Relaxed structures: WMoSe4

A uniaxial stress strained a sheet of WMoSe4 along a shortest lattice vector. Positive strain is tensile. The atoms and the rest of the lattice relaxed, so that the only stress is the imposed one.

A sheet of WMoSe4, +0.8% uniaxial strain along a shortest lattice vector, relaxed in PBEsol (VASP):
6
Lattice="0 -5.6578 0 3.2975 0 0 0 0 16.3256" pbc="T T F"
Se 0 -3.769 6.497
Se 1.649 -0.944 6.497
W 0 -5.656 8.163
Mo 1.649 -2.835 8.163
Se 0 -3.769 9.829
Se 1.649 -0.944 9.829

A sheet of WMoSe4, +1.6% uniaxial strain along a shortest lattice vector, relaxed in PBEsol (VASP):
6
Lattice="0 -5.6485 0 3.3236 0 0 0 0 16.3256" pbc="T T F"
Se 0 -3.761 6.501
Se 1.662 -0.941 6.501
Mo 1.662 -2.833 8.163
W 0 -0.001 8.163
Se 0 -3.761 9.825
Se 1.662 -0.941 9.825

A sheet of WMoSe4, +2.4% uniaxial strain along a shortest lattice vector, relaxed in PBEsol (VASP):
6
Lattice="0 -5.6388 0 3.3498 0 0 0 0 16.3256" pbc="T T F"
Se 0 -3.754 6.505
Se 1.675 -0.938 6.505
Mo 1.675 -2.831 8.163
W 0 -0.004 8.163
Se 0 -3.754 9.821
Se 1.675 -0.938 9.821

A sheet of WMoSe4, +2.4% uniaxial strain along a shortest lattice vector, other dimensions held, relaxed in PBEsol (VASP):
6
Lattice="0 -5.6667 0 3.3498 0 0 0 0 16.3256" pbc="T T F"
Se 0 -3.773 6.508
Se 1.675 -0.943 6.508
Mo 1.675 -2.843 8.163
W 0 -0.002 8.163
Se 0 -3.773 9.818
Se 1.675 -0.943 9.818
